Trigonal TiReS3Se from first principles

This crystal was derived from TiMoS3Se (P3m1; itself made from MoS2 by substitution) by replacing Mo by Re.

The geometry is from PBE+D3(BJ) (VASP, 450 eV cutoff) under symmetry constraints. Single-point runs followed with r2SCAN (GPAW), PBE (GPAW) and all-electron LDA (FLEUR).

Computing times, on virtual CPUs of a shared server
Method | k-points | One run
PBE+D3(BJ) (VASP) | 12×12×3 | not given
PBE (GPAW) | 12×12×3 | 6.9 min on 2 CPUs
LDA (FLEUR) | 12×12×3 | not given
r2SCAN (GPAW) | 12×12×3 | 4 min on 8 CPUs
One run is the wall time to compute the 6-atom cell from scratch, at fixed geometry with those k-points, plus any analysis of its bands, orbitals and charges, which differs between methods.

A machine-learned potential finds that this structure, once disturbed, distorts and gains at least 16 meV per atom. The density of states is a broadened average over interpolated bands, and can be 20% or more from the value at the Fermi level itself. The formation energy's elemental references include the S8 molecule. Bulk TiReS3Se was computed with parallel spins. At its relaxed geometry under PBE+D3(BJ), one antiparallel start ends within 15 meV per magnetic atom, so the true order is left open. A review of the runs doubts the density of states and spin moment per atom from PBE (GPAW), as the smearing may have much effect on the result.

Property | PBE+D3(BJ) | r2SCAN | PBE | LDA
Formation energy (eV/atom) | −0.789 | n/a | n/a | n/a
Spin moment per atom (μB) | 0.12 | 0.13 | 0.00 | 0.00
Volume per atom (Å³) | 18.06 | n/a | n/a | n/a
Density of states at E_F (states/eV per atom) | 0.66 | 0.52 | 0.82 | 0.84

It has no band gap in PBE+D3(BJ), and the states at the Fermi level are mainly Re d and Ti d.

The crystal is trigonal (P3m1). Its primitive cell in POSCAR format:
TiReS3Se
1.0
1.6405 -2.8415 0
-3.2811 0 0
0 0 -11.6208
S Ti Se Re
3 1 1 1
Direct
0.6667 0.3333 0.3785
0.3333 0.6667 0.6194
0.6667 0.3333 0.1195
0.3333 0.6667 0.2502
0.3333 0.6667 0.8883
0.6667 0.3333 0.7441